Relaxed structures: Ge3Si2

One point defect at a time was put into Ge3Si2: Ge vacancy (site 3 of 6); Si interstitial; Ge interstitial. The perfect cell has 30 atoms. Its lattice was held, and the atoms relaxed.

Ge3Si2 (Imm2), relaxed in r2SCAN+rVV10 (our DFT code):
{"group": "Imm2", "cell": {"a": 3.929, "b": 3.934, "c": 27.753}, "sites": [["Ge", "2a", 0, 0, 0.0477], ["Ge", "2a", 0, 0, 0.2497], ["Ge", "2a", 0, 0, 0.651], ["Ge", "2b", 0, 0.5, 0.4006], ["Ge", "2b", 0, 0.5, 0.5994], ["Ge", "2b", 0, 0.5, 0.8017], ["Si", "2a", 0, 0, 0.4504], ["Si", "2a", 0, 0, 0.851], ["Si", "2b", 0, 0.5, 0.2004], ["Si", "2b", 0, 0.5, 0.9981]]}

Ge3Si2 (Imm2), relaxed in LDA (CP2K):
{"group": "Imm2", "cell": {"a": 3.893, "b": 3.895, "c": 27.476}, "sites": [["Ge", "2a", 0, 0, 0.0479], ["Ge", "2a", 0, 0, 0.2498], ["Ge", "2a", 0, 0, 0.6508], ["Ge", "2b", 0, 0.5, 0.4006], ["Ge", "2b", 0, 0.5, 0.5994], ["Ge", "2b", 0, 0.5, 0.8015], ["Si", "2a", 0, 0, 0.4505], ["Si", "2a", 0, 0, 0.8509], ["Si", "2b", 0, 0.5, 0.2003], ["Si", "2b", 0, 0.5, 0.9983]]}

A neutral Ge vacancy (site 3 of 6) in Ge3Si2 (Imm2), 30-atom cell, relaxed in r2SCAN (our DFT code):
29
Lattice="3.9427 -3.9407 0 3.9427 7.8815 0 -1.9714 1.9704 13.9158" pbc="T T T"
Si 0.021 -0.018 0.014
Si 3.922 0.018 0.014
Si 3.943 3.941 0.014
Si 3.943 -1.97 1.345
Si 3.945 1.977 1.361
Si 3.94 5.904 1.361
Ge 1.972 1.976 2.763
Ge 5.914 1.97 2.769
Ge 5.913 5.905 2.763
Si 1.971 0 4.165
Si 1.969 3.941 4.168
Si 5.917 3.94 4.168
Ge -0.005 0.013 5.56
Ge 3.948 -0.013 5.56
Ge 3.943 3.941 5.552
Ge 3.914 1.953 7.017
Ge 3.972 5.928 7.017
Ge 0 1.97 7.091
Si 1.971 5.911 8.333
Si 1.953 -1.912 8.469
Si 1.99 1.912 8.469
Ge 1.933 3.939 9.743
Ge 2.009 7.884 9.743
Ge 0.228 -0.02 10.97
Ge -0.228 3.961 10.97
Ge 3.943 3.941 11.191
Ge 3.917 1.923 12.548
Ge 0 1.97 12.464
Ge 3.968 5.958 12.548

A neutral Ge vacancy (site 3 of 6) in Ge3Si2 (Imm2), 30-atom cell, relaxed in PBEsol (our DFT code):
29
Lattice="3.9405 -3.9387 0 3.9405 7.8775 0 -1.9703 1.9694 13.8968" pbc="T T T"
Si 3.941 -1.969 1.332
Si 3.947 1.98 1.347
Si 3.934 5.897 1.347
Ge 1.975 1.979 2.756
Ge 5.911 1.969 2.764
Ge 5.906 5.899 2.756
Si 1.97 0 4.166
Si 1.97 3.942 4.17
Si 5.911 3.936 4.17
Ge -0.009 0.023 5.57
Ge 3.95 -0.023 5.57
Ge 3.941 3.939 5.568
Ge 3.892 1.944 7.033
Ge 3.989 5.934 7.033
Ge 0 1.969 7.129
Si 1.97 5.908 8.326
Si 1.953 -1.831 8.538
Si 1.988 1.831 8.538
Ge 1.917 3.927 9.739
Ge 2.024 7.889 9.739
Ge 0.343 -0.016 10.861
Ge 3.597 0.016 10.861
Ge 3.941 3.939 11.184
Ge 0 1.969 12.403
Ge 3.905 1.892 12.51
Ge 3.976 5.986 12.51
Si -1.94 1.948 13.895
Si 1.94 1.991 13.895
Si 1.97 5.908 13.887

A neutral Si interstitial in Ge3Si2 (Imm2), 30-atom cell, relaxed in r2SCAN (our DFT code):
31
Lattice="3.9427 -3.9407 0 3.9427 7.8815 0 -1.9714 1.9704 13.9158" pbc="T T T"
Si 3.943 -0.07 0.1
Si 3.943 3.877 0.111
Si 3.943 7.824 0.1
Si 3.943 -2.034 1.408
Si 3.941 1.894 1.401
Si 3.945 5.86 1.401
Ge 1.971 1.892 2.778
Ge 5.914 1.907 2.762
Ge 5.914 5.862 2.778
Si 2.037 3.875 4.106
Si 5.849 3.88 4.106
Si 1.971 -0.064 4.165
Ge 4.015 -0.037 5.496
Ge 3.943 3.877 5.521
Ge 3.87 7.792 5.496
Si 1.971 -0.064 7.048
Ge 0 1.907 7.018
Ge 3.989 1.951 7.016
Ge 3.897 5.804 7.016
Si 1.997 1.927 8.42
Si 1.971 5.848 8.416
Si 5.889 5.828 8.42
Ge 1.971 -0.064 9.839
Ge 1.975 3.907 9.796
Ge 1.968 7.788 9.796
Ge 0.021 3.881 11.239
Ge 3.943 3.877 11.225
Ge 3.922 7.814 11.239
Ge 0 1.907 12.658
Ge 3.944 1.916 12.663
Ge 3.941 5.838 12.663

A neutral Si interstitial in Ge3Si2 (Imm2), 30-atom cell, relaxed in PBEsol (our DFT code):
31
Lattice="3.9405 -3.9387 0 3.9405 7.8775 0 -1.9703 1.9694 13.8968" pbc="T T T"
Si 3.942 -0.073 0.104
Si 3.941 3.875 0.119
Si 3.939 7.823 0.104
Si 3.941 -2.033 1.411
Si 3.936 1.889 1.397
Si 3.945 5.861 1.397
Ge 5.911 1.906 2.748
Ge 1.972 1.881 2.776
Ge 5.909 5.869 2.776
Si 2.053 3.872 4.086
Si 5.828 3.878 4.086
Si 1.97 -0.064 4.18
Ge 4.039 -0.042 5.477
Ge 3.941 3.875 5.524
Ge 3.842 7.792 5.477
Si 1.97 -0.064 7
Ge 0 1.906 7.006
Ge 3.982 1.939 7.008
Ge 3.899 5.811 7.008
Si 1.993 1.929 8.416
Si 1.97 5.845 8.406
Si 5.888 5.822 8.416
Ge 1.97 -0.064 9.821
Ge 1.974 3.905 9.786
Ge 1.967 7.784 9.786
Ge 0.019 3.878 11.227
Ge 3.94 3.875 11.215
Ge 3.921 7.811 11.227
Ge 0 1.906 12.647
Ge 3.944 1.915 12.652
Ge 3.937 5.835 12.652

A neutral Ge interstitial in Ge3Si2 (Imm2), 30-atom cell, relaxed in r2SCAN (our DFT code):
31
Lattice="3.9427 -3.9407 0 3.9427 7.8815 0 -1.9714 1.9704 13.9158" pbc="T T T"
Si 0 0 0.108
Si 4.026 0.002 0.162
Si 3.86 3.939 0.162
Si 3.947 -1.98 1.415
Si 3.943 1.97 1.439
Si 3.938 5.92 1.415
Ge 1.971 -1.97 2.775
Ge 1.968 1.957 2.794
Ge 5.918 1.983 2.794
Si 1.959 -0.008 4.145
Si 1.971 3.941 4.143
Si 5.927 3.949 4.145
Ge 0 0 5.512
Ge 3.929 -0.003 5.479
Ge 3.956 3.944 5.479
Ge -0.011 1.98 6.931
Ge 3.943 1.97 6.897
Ge 3.954 5.901 6.931
Si 1.974 2.072 8.238
Si 1.969 5.81 8.238
Si 1.971 -1.97 8.313
Ge 1.993 0.126 9.601
Ge 1.95 7.756 9.601
Ge 1.971 3.941 9.696
Ge 1.971 -1.97 11.098
Ge 0 0 11.15
Ge 3.913 3.9 11.159
Ge 0.03 3.982 11.159
Ge 3.943 1.97 12.64
Ge 0.095 1.994 12.699
Ge 3.848 5.888 12.699

A neutral Ge interstitial in Ge3Si2 (Imm2), 30-atom cell, relaxed in PBEsol (our DFT code):
31
Lattice="3.9405 -3.9387 0 3.9405 7.8775 0 -1.9703 1.9694 13.8968" pbc="T T T"
Si 0 0 0.1
Si 4.035 0.003 0.173
Si 3.846 3.936 0.173
Si 3.946 -1.984 1.411
Si 3.941 1.969 1.444
Si 3.935 5.922 1.411
Ge 1.97 -1.969 2.765
Ge 1.965 1.955 2.791
Ge 5.916 1.984 2.791
Si 1.955 -0.011 4.136
Si 1.97 3.939 4.135
Si 5.926 3.949 4.136
Ge 0 0 5.505
Ge 3.925 -0.006 5.466
Ge 3.956 3.945 5.466
Ge -0.018 1.98 6.921
Ge 3.941 1.969 6.878
Ge 3.959 5.898 6.921
Si 1.974 2.083 8.216
Si 1.967 5.795 8.216
Si 1.97 -1.969 8.313
Ge 1.99 0.138 9.579
Ge 1.951 7.74 9.579
Ge 1.97 3.939 9.691
Ge 1.97 -1.969 11.097
Ge 0 0 11.135
Ge 3.919 3.907 11.146
Ge 0.022 3.97 11.146
Ge 3.941 1.969 12.616
Ge 0.11 1.988 12.695
Ge 3.831 5.89 12.695

A neutral Ge interstitial in Ge3Si2 (Imm2), 30-atom cell, relaxed in r2SCAN+rVV10 (our DFT code):
31
Lattice="3.9344 -3.9287 0 3.9344 7.8573 0 -1.9672 1.9643 13.8767" pbc="T T T"
Si 0 0 0.105
Si 4.019 0.002 0.161
Si 3.85 3.927 0.161
Si 3.939 -1.974 1.411
Si 3.934 1.964 1.437
Si 3.93 5.903 1.411
Ge 1.967 -1.964 2.766
Ge 1.963 1.951 2.787
Ge 5.905 1.978 2.787
Si 1.954 -0.009 4.135
Si 1.967 3.929 4.132
Si 5.915 3.937 4.135
Ge 0 0 5.498
Ge 3.92 -0.003 5.463
Ge 3.949 3.932 5.463
Ge -0.013 1.975 6.912
Ge 3.934 1.964 6.878
Ge 3.947 5.883 6.912
Si 1.97 2.068 8.214
Si 1.965 5.79 8.214
Si 1.967 -1.964 8.29
Ge 1.986 0.13 9.574
Ge 1.948 7.727 9.574
Ge 1.967 3.929 9.673
Ge 1.967 -1.964 11.067
Ge 0 0 11.117
Ge 3.906 3.889 11.127
Ge 0.028 3.968 11.127
Ge 3.934 1.964 12.601
Ge 0.099 1.984 12.664
Ge 3.836 5.873 12.664

A neutral Ge interstitial in Ge3Si2 (Imm2), 30-atom cell, relaxed in LDA (CP2K):
31
Lattice="3.895 -3.8931 0 3.895 7.7863 0 -1.9475 1.9466 13.7381" pbc="T T T"
Si 0 0 0.1
Si 3.985 0.002 0.159
Si 3.805 3.891 0.159
Si 3.9 -1.958 1.398
Si 3.895 1.947 1.425
Si 3.89 5.851 1.398
Ge 1.947 -1.947 2.738
Ge 1.943 1.933 2.761
Ge 5.846 1.96 2.761
Si 1.934 -0.009 4.095
Si 1.947 3.893 4.093
Si 5.856 3.902 4.095
Ge 0 0 5.447
Ge 3.88 -0.004 5.413
Ge 3.91 3.897 5.413
Ge 3.895 1.947 6.804
Ge -0.014 1.956 6.839
Ge 3.909 5.83 6.839
Si 1.95 2.052 8.129
Si 1.945 5.734 8.129
Si 1.947 -1.947 8.206
Ge 1.966 0.131 9.477
Ge 1.929 7.656 9.477
Ge 1.947 3.893 9.58
Ge 1.947 -1.947 10.967
Ge 0 0 11.006
Ge 0.03 3.931 11.015
Ge 3.865 3.855 11.015
Ge 3.895 1.947 12.464
Ge 0.106 1.965 12.538
Ge 3.789 5.821 12.538
